Relaxed structures: Cs2ReCl6

In Cs2ReCl6, one Cl atom in 24 was replaced by S, Se or Te. All runs used one cell of 36 atoms, in which the atoms and the lattice relaxed.

S substituting for Cl in Cs2ReCl6 (Fm-3m), 1 in 24, spin-polarized, relaxed in PBEsol (VASP):
{"group": "P4mm", "cell": {"a": 10.214, "c": 10.165}, "sites": [["Cl", "1a", 0, 0, 0.2346], ["Cl", "1a", 0, 0, 0.7714], ["Cl", "1b", 0.5, 0.5, 0.2202], ["Cl", "2c", 0, 0.5, 0.2709], ["Cl", "2c", 0, 0.5, 0.7339], ["Cl", "4e", 0, 0.2306, 0.003], ["Cl", "4e", 0, 0.2695, 0.5015], ["Cl", "4f", 0.2305, 0.5, 0.5032], ["Cl", "4f", 0.2695, 0.5, 0.9951], ["Cs", "4d", 0.2473, 0.2473, 0.7514], ["Cs", "4d", 0.2535, 0.2535, 0.2502], ["Re", "1a", 0, 0, 0.0036], ["Re", "1b", 0.5, 0.5, 0.9754], ["Re", "2c", 0, 0.5, 0.5026], ["S", "1b", 0.5, 0.5, 0.7623]]}

Se substituting for Cl in Cs2ReCl6 (Fm-3m), 1 in 24, spin-polarized, relaxed in PBEsol (VASP):
{"group": "P4mm", "cell": {"a": 10.25, "c": 10.132}, "sites": [["Cl", "1a", 0, 0, 0.237], ["Cl", "1a", 0, 0, 0.7724], ["Cl", "1b", 0.5, 0.5, 0.2192], ["Cl", "2c", 0, 0.5, 0.2707], ["Cl", "2c", 0, 0.5, 0.7352], ["Cl", "4e", 0, 0.2298, 0.0047], ["Cl", "4e", 0, 0.2702, 0.5018], ["Cl", "4f", 0.2296, 0.5, 0.5038], ["Cl", "4f", 0.2702, 0.5, 0.9939], ["Cs", "4d", 0.2451, 0.2451, 0.7525], ["Cs", "4d", 0.2542, 0.2542, 0.2501], ["Re", "1a", 0, 0, 0.0056], ["Re", "1b", 0.5, 0.5, 0.9738], ["Re", "2c", 0, 0.5, 0.5032], ["Se", "1b", 0.5, 0.5, 0.7464]]}

Te substituting for Cl in Cs2ReCl6 (Fm-3m), 1 in 24, spin-polarized, relaxed in PBEsol (VASP):
{"group": "P4mm", "cell": {"a": 10.328, "c": 10.083}, "sites": [["Cl", "1a", 0, 0, 0.2409], ["Cl", "1a", 0, 0, 0.7742], ["Cl", "1b", 0.5, 0.5, 0.2195], ["Cl", "2c", 0, 0.5, 0.2699], ["Cl", "2c", 0, 0.5, 0.7364], ["Cl", "4e", 0, 0.2281, 0.0077], ["Cl", "4e", 0, 0.2719, 0.5019], ["Cl", "4f", 0.2277, 0.5, 0.5037], ["Cl", "4f", 0.2715, 0.5, 0.9926], ["Cs", "4d", 0.2413, 0.2413, 0.755], ["Cs", "4d", 0.256, 0.256, 0.2496], ["Re", "1a", 0, 0, 0.009], ["Re", "1b", 0.5, 0.5, 0.9721], ["Re", "2c", 0, 0.5, 0.5034], ["Te", "1b", 0.5, 0.5, 0.723]]}
